Relaxed structures: GaP

Films of GaP with (110) faces were cut to different thicknesses. Each has the bulk's composition, and bare surfaces. The in-plane lattice was held at the bulk's, and all atoms relaxed.

The (110) surface of GaP (F-43m), 5.8 Å film, relaxed in r2SCAN (VASP):
6
Lattice="5.4484 0 0 0 3.8526 0 0 0 16.8433" pbc="T T F"
P 4.09 0 6.295
Ga 2.919 1.926 6.828
Ga 5.231 0 8.422
P 1.18 1.926 8.422
Ga 2.919 1.926 10.015
P 4.09 0 10.548

The (110) surface of GaP (F-43m), 5.8 Å film, relaxed in LDA (GPAW):
6
Lattice="5.4354 0 0 0 3.8434 0 0 0 16.8433" pbc="T T F"
P 4.095 0 6.29
Ga 2.917 1.922 6.848
Ga 5.197 0 8.422
P 1.163 1.922 8.422
Ga 2.917 1.922 9.995
P 4.095 0 10.554

The (110) surface of GaP (F-43m), 7.7 Å film, relaxed in r2SCAN (VASP):
8
Lattice="5.4484 0 0 0 3.8526 0 0 0 18.7649" pbc="T T F"
P 4.095 0 6.285
Ga 2.973 1.926 6.922
Ga 5.318 0 8.31
P 1.236 1.926 8.459
P 3.96 0 10.306
Ga 2.594 1.926 10.454
Ga 0.248 0 11.843
P 1.37 1.926 12.479

The (110) surface of GaP (F-43m), 7.7 Å film, relaxed in LDA (GPAW):
8
Lattice="5.4354 0 0 0 3.8434 0 0 0 18.7649" pbc="T T F"
P 4.097 0 6.277
Ga 2.973 1.922 6.943
Ga 5.294 0 8.313
P 1.225 1.922 8.469
P 3.942 0 10.296
Ga 2.576 1.922 10.452
Ga 0.255 0 11.822
P 1.379 1.922 12.488

The (110) surface of GaP (F-43m), 9.6 Å film, relaxed in r2SCAN (VASP):
10
Lattice="5.4484 0 0 0 3.8526 0 0 0 20.6866" pbc="T T F"
P 4.133 0 6.295
Ga 2.999 1.926 6.894
Ga 5.328 0 8.348
P 1.246 1.926 8.416
P 4.011 0 10.343
Ga 2.63 1.926 10.343
Ga 5.328 0 12.339
P 1.246 1.926 12.27
Ga 2.999 1.926 13.793
P 4.133 0 14.392

The (110) surface of GaP (F-43m), 9.6 Å film, relaxed in LDA (GPAW):
10
Lattice="5.4354 0 0 0 3.8434 0 0 0 20.6866" pbc="T T F"
P 4.137 0 6.295
Ga 3.003 1.922 6.924
Ga 5.305 0 8.357
P 1.233 1.922 8.425
P 3.996 0 10.343
Ga 2.618 1.922 10.343
Ga 5.305 0 12.33
P 1.233 1.922 12.261
Ga 3.003 1.922 13.763
P 4.137 0 14.391

The (110) surface of GaP (F-43m), 11.5 Å film, relaxed in r2SCAN (VASP):
12
Lattice="5.4484 0 0 0 3.8526 0 0 0 22.6082" pbc="T T F"
P 4.143 0 6.286
Ga 3.014 1.926 6.898
Ga 5.352 0 8.327
P 1.266 1.926 8.429
P 4.014 0 10.308
Ga 2.642 1.926 10.376
Ga 5.366 0 12.233
P 1.29 1.926 12.3
P 3.991 0 14.179
Ga 2.628 1.926 14.281
Ga 0.29 0 15.71
P 1.418 1.926 16.323

The (110) surface of GaP (F-43m), 11.5 Å film, relaxed in LDA (GPAW):
12
Lattice="5.4354 0 0 0 3.8434 0 0 0 22.6082" pbc="T T F"
P 4.145 0 6.287
Ga 3.018 1.922 6.933
Ga 5.331 0 8.335
P 1.256 1.922 8.446
P 4 0 10.307
Ga 2.632 1.922 10.38
Ga 5.35 0 12.228
P 1.283 1.922 12.301
P 3.973 0 14.163
Ga 2.613 1.922 14.273
Ga 0.3 0 15.675
P 1.428 1.922 16.321
